Relaxed structures: IrRhNiAl3

In IrRhNiAl3, every Ir atom was replaced by Co or Ru. Each began in the structure of IrRhNiAl3, and the atoms and the lattice relaxed within its symmetry.

IrRhNiAl3 (P4mm), relaxed in PBEsol (VASP):
{"group": "P4mm", "cell": {"a": 2.956, "c": 8.774}, "sites": [["Al", "1b", 0.5, 0.5, 0.1645], ["Al", "1b", 0.5, 0.5, 0.5121], ["Al", "1b", 0.5, 0.5, 0.8232], ["Ir", "1a", 0, 0, 0.3386], ["Ni", "1a", 0, 0, 0.6676], ["Rh", "1a", 0, 0, 0.9941]]}

RuRhNiAl3 (P4mm), relaxed in PBEsol (VASP):
{"group": "P4mm", "cell": {"a": 2.972, "c": 8.638}, "sites": [["Al", "1b", 0.5, 0.5, 0.1725], ["Al", "1b", 0.5, 0.5, 0.5022], ["Al", "1b", 0.5, 0.5, 0.8259], ["Ni", "1a", 0, 0, 0.6673], ["Rh", "1a", 0, 0, 0.9924], ["Ru", "1a", 0, 0, 0.3397]]}

CoRhNiAl3 (P4mm), held on the lattice of IrRhNiAl3, spin-polarized, relaxed in PBEsol (VASP):
{"group": "P4mm", "cell": {"a": 2.956, "c": 8.774}, "sites": [["Al", "1b", 0.5, 0.5, 0.1782], ["Al", "1b", 0.5, 0.5, 0.497], ["Al", "1b", 0.5, 0.5, 0.8248], ["Co", "1a", 0, 0, 0.3385], ["Ni", "1a", 0, 0, 0.6621], ["Rh", "1a", 0, 0, 0.9993]]}
